Orthorhombic CoCu7Pd from first principles

This crystal was derived from CoPd8 (I4/mmm) by replacing 87.5% of the Pd by Cu in an ordered pattern.

PBEsol: plane-wave DFT (VASP), gave the structure
MACE-MPA-0: machine-learned potential, relaxed for itself

Computing times, on virtual CPUs of a shared Intel Xeon server
Method | k-points | One run
PBEsol (VASP) | 9×9×9 | 4.3 min on 8 CPUs
MACE-MPA-0 | n/a | under 1 s on 1 CPU
One run is the wall time to compute the 9-atom cell from scratch, at fixed geometry with those k-points, plus any analysis of its bands, orbitals and charges, which differs between methods.

The density of states is a broadened average over interpolated bands, and can be 20% or more from the value at the Fermi level itself. The spins were started parallel, and another order may lie lower.

Property | PBEsol | MACE-MPA-0
Formation energy (eV/atom) | 0.049 | 0.036
Spin moment per atom (μB) | 0.15 | n/a
Volume per atom (Å³) | 11.66 | 12.35
Bulk modulus (GPa) | n/a | 141
Density of states within 0.4 eV of E_F (states/eV per atom) | 0.71 | n/a

It has no band gap in PBEsol, and the states at the Fermi level are mainly Co d and Cu d.

At 0 K, MACE-MPA-0 finds no imaginary vibration in a supercell of 72 atoms. In PBEsol it is unstable against its elements.

The crystal is orthorhombic (Imm2). Its primitive cell in fractional coordinates:
a, b, c = 5.687, 5.687, 5.687 Å; α, β, γ = 95.85°, 95.69°, 143.03°
Co 0.0031 0 0.0031
Cu 0.3386 0.3306 0.6692
Cu 0.6653 0.6616 0.3269
Cu 0.3386 0.6694 0.008
Cu 0.6653 0.3384 0.0036
Cu 0.9965 0.3287 0.3252
Cu 0.9965 0.6713 0.6678
Cu 0.3287 0 0.3287
Pd 0.6674 0 0.6674